Relaxed structures: MnCoPd3Pt3

Shear strain was applied to MnCoPd3Pt3 between [010] and [100]. The strain is the decrease of the right angle between them, in hundredths of a radian. Indices refer to the conventional cell of the ordered crystal (Pmm2). On the tetragonal axes of the simpler crystal in which Pt and Pd aren't told apart, [010] is of the type <100> and [100] is of the type <100>. Only the atoms relaxed in the strained cells.

MnCoPd3Pt3 (Pmm2), +2.25% shear strain between [010] and [100], spin-polarized, relaxed in PBE (VASP):
{"group": "P2", "cell": {"a": 3.894, "b": 7.819, "c": 3.894, "beta": 91.29}, "sites": [["Co", "1a", 0, 0.5008, 0], ["Mn", "1a", 0, 0, 0], ["Pd", "1b", 0, 0.2535, 0.5], ["Pd", "1d", 0.5, 0.0006, 0.5], ["Pd", "1d", 0.5, 0.4993, 0.5], ["Pt", "1b", 0, 0.7455, 0.5], ["Pt", "1c", 0.5, 0.2541, 0], ["Pt", "1c", 0.5, 0.7462, 0]]}

MnCoPd3Pt3 (Pmm2), +4.5% shear strain between [010] and [100], spin-polarized, relaxed in PBE (VASP):
{"group": "P2", "cell": {"a": 3.895, "b": 7.819, "c": 3.895, "beta": 92.58}, "sites": [["Co", "1a", 0, 0.5008, 0], ["Mn", "1a", 0, 0, 0], ["Pd", "1b", 0, 0.2535, 0.5], ["Pd", "1d", 0.5, 0.0006, 0.5], ["Pd", "1d", 0.5, 0.4993, 0.5], ["Pt", "1b", 0, 0.7455, 0.5], ["Pt", "1c", 0.5, 0.2541, 0], ["Pt", "1c", 0.5, 0.7462, 0]]}

MnCoPd3Pt3 (Pmm2), +6.75% shear strain between [010] and [100], spin-polarized, relaxed in PBE (VASP):
{"group": "P2", "cell": {"a": 3.896, "b": 7.819, "c": 3.896, "beta": 93.87}, "sites": [["Co", "1a", 0, 0.5009, 0], ["Mn", "1a", 0, 0, 0], ["Pd", "1b", 0, 0.2536, 0.5], ["Pd", "1d", 0.5, 0.0006, 0.5], ["Pd", "1d", 0.5, 0.4993, 0.5], ["Pt", "1b", 0, 0.7454, 0.5], ["Pt", "1c", 0.5, 0.2541, 0], ["Pt", "1c", 0.5, 0.7462, 0]]}
